Computed properties of TbFe4Au (F-43m)

TbFe4Au was modelled from TbNi4Au (F-43m) by replacing Ni by Fe.

PBEsol: plane-wave DFT (VASP), gave the structure
PBEsol+SOC: plane-wave DFT (VASP), at the PBEsol geometry
PET-OMat-S: machine-learned potential, relaxed for itself

Computing times, on virtual CPUs of a shared Intel Xeon server
Method | k-points | One run
PBEsol (VASP) | 9×9×9 | not given
PBEsol+SOC (VASP) | 9×9×9 | not given
PET-OMat-S | n/a | under 1 s on 1 CPU
PBEsol+DMFT (w2dynamics) | 16×16×16 | 6.5 min on 8 CPUs
One run is the wall time to compute the 6-atom cell from scratch, at fixed geometry with those k-points, plus any analysis of its bands, orbitals and charges, which differs between methods. DMFT's k-points and times are for primitive cells, which can have fewer atoms, and one run covers its bands and all the iterations of its loop.

PBEsol: Without U the 4f levels lie too near the Fermi level. PBEsol+SOC: Without U the 4f levels lie too near the Fermi level; the spins' axis needn't be the easy one; such a functional's orbital moments tend to be too small, by 30 to 50% in metallic Fe and Co and several times over in CoO; the orbital moments and any gap depend on which of an open shell's states the run finds, which needn't be the lowest. Bulk TbFe4Au was computed with parallel spins. At its relaxed geometry under PBEsol, the lower of two antiparallel starts ends within 15 meV per magnetic atom, so the true order is left open.

The crystal is cubic (F-43m). Its primitive cell in fractional coordinates:
a, b, c = 4.93, 4.93, 4.93 Å; α, β, γ = 60°, 60°, 60°
Fe 0.3755 0.8736 0.3755
Fe 0.3755 0.3755 0.8736
Fe 0.3755 0.3755 0.3755
Fe 0.8736 0.3755 0.3755
Tb 0 0 0
Au 0.75 0.75 0.75

Method | Formation energy (eV/atom) | Spin moment per atom (μB) | Volume per atom (Å³) | Bulk modulus (GPa)
PBEsol | −0.075 | 2.53 | 14.12 | n/a
PBEsol+SOC | n/a | 2.51 | n/a | n/a
PET-OMat-S | −0.071 | n/a | 15.08 | 117

It has no band gap in PBEsol, and the states at the Fermi level are mainly Tb f and Fe d. OFR2 in the program VASP has no result, as it failed a test of convergence. Dynamical mean-field theory (PBEsol+DMFT in w2dynamics; U = 6.6 eV and J = 0.82 eV on Fe d; no 4f states) describes the paramagnet at 600 K. Such results depend on U and J. The paramagnet is a metal whose quasiparticles are damped, so its mass enhancement is rough. It has a mass enhancement of 4.3 and unscreened d moments of up to 1.8 μB.

At 0 K, PET-OMat-S finds no imaginary vibration in a supercell of 48 atoms.